Relaxed structures: YGeBi

Films of YGeBi with (001) faces were cut to different thicknesses. Each has the bulk's composition, and bare surfaces. Indices refer to the conventional cell of the ordered crystal (Cmcm). The in-plane lattice was held at the bulk's, and all atoms relaxed.

The (001) surface of YGeBi (Cmcm), 6.2 Å film, relaxed in r2SCAN:
9
Lattice="4.4454 0 0 -2.2227 8.3241 0 0 0 17.1475" pbc="T T F"
Bi 0 4.244 6.202
Ge 2.223 0.504 6.427
Y 2.223 6.801 6.541
Y 0 1.701 8.574
Bi 2.223 4.252 8.574
Ge 0 7.76 8.574
Y 2.223 6.801 10.606
Ge 2.223 0.504 10.72
Bi 0 4.244 10.945

The (001) surface of YGeBi (Cmcm), 6.2 Å film, relaxed in PBEsol:
9
Lattice="4.4197 0 0 -2.2099 8.0829 0 0 0 17.1475" pbc="T T F"
Bi 0 4.096 6.236
Ge 2.21 0.571 6.476
Y 2.21 6.639 6.544
Y 0 1.617 8.574
Bi 2.21 4.105 8.574
Ge 0 7.411 8.574
Y 2.21 6.639 10.603
Ge 2.21 0.571 10.672
Bi 0 4.096 10.912

The (001) surface of YGeBi (Cmcm), 8.3 Å film, relaxed in r2SCAN:
12
Lattice="4.4454 0 0 -2.2227 8.3241 0 0 0 19.2212" pbc="T T F"
Bi 0 4.073 6.254
Ge 2.223 0.415 6.59
Y 2.223 6.847 6.668
Bi 2.223 4.17 8.335
Y 0 1.577 8.462
Ge 0 7.455 8.709
Ge 2.223 0.87 10.512
Y 2.223 6.747 10.759
Bi 0 4.154 10.886
Y 0 1.477 12.554
Ge 0 7.909 12.632
Bi 2.223 4.251 12.967

The (001) surface of YGeBi (Cmcm), 8.3 Å film, relaxed in PBEsol:
12
Lattice="4.4197 0 0 -2.2099 8.0829 0 0 0 19.2212" pbc="T T F"
Bi 0 4.005 6.309
Ge 2.21 0.489 6.618
Y 2.21 6.676 6.665
Bi 2.21 4.046 8.397
Y 0 1.533 8.51
Ge 0 7.206 8.698
Ge 2.21 0.877 10.523
Y 2.21 6.55 10.711
Bi 0 4.037 10.824
Y 0 1.407 12.557
Ge 0 7.594 12.603
Bi 2.21 4.078 12.913

The (001) surface of YGeBi (Cmcm), 10.4 Å film, relaxed in r2SCAN:
15
Lattice="4.4454 0 0 -2.2227 8.3241 0 0 0 21.2949" pbc="T T F"
Bi 0 4.333 6.041
Ge 2.223 0.482 6.598
Y 2.223 6.844 6.612
Bi 2.223 4.133 8.268
Y 0 1.645 8.489
Ge 0 7.582 8.731
Ge 2.223 0.914 10.647
Bi 0 4.172 10.647
Y 2.223 6.659 10.647
Ge 0 7.582 12.564
Y 0 1.645 12.806
Bi 2.223 4.133 13.027
Ge 2.223 0.482 14.696
Y 2.223 6.844 14.683
Bi 0 4.333 15.254

The (001) surface of YGeBi (Cmcm), 10.4 Å film, relaxed in PBEsol:
15
Lattice="4.4197 0 0 -2.2099 8.0829 0 0 0 21.2949" pbc="T T F"
Bi 0 4.157 6.103
Ge 2.21 0.536 6.618
Y 2.21 6.666 6.636
Bi 2.21 4.007 8.317
Y 0 1.576 8.53
Ge 0 7.31 8.723
Ge 2.21 0.915 10.647
Bi 0 4.066 10.647
Y 2.21 6.508 10.647
Ge 0 7.31 12.572
Y 0 1.576 12.765
Bi 2.21 4.007 12.978
Ge 2.21 0.536 14.677
Y 2.21 6.666 14.659
Bi 0 4.157 15.192

The (001) surface of YGeBi (Cmcm), 12.4 Å film, relaxed in r2SCAN:
18
Lattice="4.4454 0 0 -2.2227 8.3241 0 0 0 23.3686" pbc="T T F"
Bi 0 4.175 6.109
Ge 2.223 0.491 6.659
Y 2.223 6.878 6.707
Bi 2.223 4.11 8.219
Y 0 1.584 8.524
Ge 0 7.514 8.763
Bi 0 4.197 10.64
Ge 2.223 0.826 10.697
Y 2.223 6.717 10.677
Y 0 1.607 12.691
Bi 2.223 4.127 12.729
Ge 0 7.498 12.672
Ge 2.223 0.81 14.605
Y 2.223 6.74 14.845
Bi 0 4.214 15.15
Y 0 1.446 16.661
Ge 0 7.833 16.709
Bi 2.223 4.149 17.26

The (001) surface of YGeBi (Cmcm), 12.4 Å film, relaxed in PBEsol:
18
Lattice="4.4197 0 0 -2.2099 8.0829 0 0 0 23.3686" pbc="T T F"
Bi 0 4.093 6.138
Ge 2.21 0.555 6.678
Y 2.21 6.687 6.699
Bi 2.21 3.998 8.282
Y 0 1.539 8.569
Ge 0 7.267 8.75
Bi 0 4.087 10.622
Ge 2.21 0.842 10.693
Y 2.21 6.539 10.68
Y 0 1.544 12.688
Bi 2.21 3.996 12.747
Ge 0 7.241 12.676
Ge 2.21 0.816 14.619
Y 2.21 6.544 14.8
Bi 0 4.085 15.087
Y 0 1.396 16.669
Ge 0 7.527 16.691
Bi 2.21 3.99 17.231
